Relaxed structures: Cd5Al3

Biaxial strain was applied to Cd5Al3 in the (001) plane. Positive strain is tensile. Indices refer to the conventional cell of the ordered crystal (Amm2). On the tetragonal axes of the simpler crystal in which Al and Cd aren't told apart, (001) is of the type {110}. The atoms and the rest of the lattice relaxed, so that the only stress is the imposed one.

Cd5Al3 (Amm2), -0.5% biaxial strain in the (001) plane, relaxed in PBEsol (GPAW):
{"group": "Amm2", "cell": {"a": 5.159, "b": 5.651, "c": 10.897}, "sites": [["Al", "2a", 0, 0, 0.1226], ["Al", "4e", 0.5, 0.2392, 0.1278], ["Cd", "2a", 0, 0, 0.6221], ["Cd", "2b", 0.5, 0, 0.3908], ["Cd", "2b", 0.5, 0, 0.8656], ["Cd", "4d", 0, 0.2499, 0.3717]]}

Cd5Al3 (Amm2), -1% biaxial strain in the (001) plane, relaxed in PBEsol (GPAW):
{"group": "Amm2", "cell": {"a": 5.133, "b": 5.622, "c": 10.977}, "sites": [["Al", "2a", 0, 0, 0.1226], ["Al", "4e", 0.5, 0.239, 0.1277], ["Cd", "2a", 0, 0, 0.6221], ["Cd", "2b", 0.5, 0, 0.3934], ["Cd", "2b", 0.5, 0, 0.863], ["Cd", "4d", 0, 0.2499, 0.3717]]}

Cd5Al3 (Amm2), -1.5% biaxial strain in the (001) plane, relaxed in PBEsol (GPAW) (doubtful: the cells may differ in a second way, such as a distortion that only some of them made, so their differences needn't come from the stated change):
{"group": "Amm2", "cell": {"a": 5.107, "b": 5.594, "c": 10.988}, "sites": [["Al", "2a", 0, 0, 0.1047], ["Al", "4e", 0.5, 0.2427, 0.148], ["Cd", "2a", 0, 0, 0.6003], ["Cd", "2b", 0.5, 0, 0.4068], ["Cd", "2b", 0.5, 0, 0.8979], ["Cd", "4d", 0, 0.2499, 0.3471]]}

Cd5Al3 (Amm2), -1.5% biaxial strain in the (001) plane, other dimensions held, relaxed in PBEsol (GPAW):
{"group": "Amm2", "cell": {"a": 5.107, "b": 5.594, "c": 10.841}, "sites": [["Al", "2a", 0, 0, 0.1227], ["Al", "4e", 0.5, 0.24, 0.1276], ["Cd", "2a", 0, 0, 0.6223], ["Cd", "2b", 0.5, 0, 0.39], ["Cd", "2b", 0.5, 0, 0.8659], ["Cd", "4d", 0, 0.2499, 0.372]]}
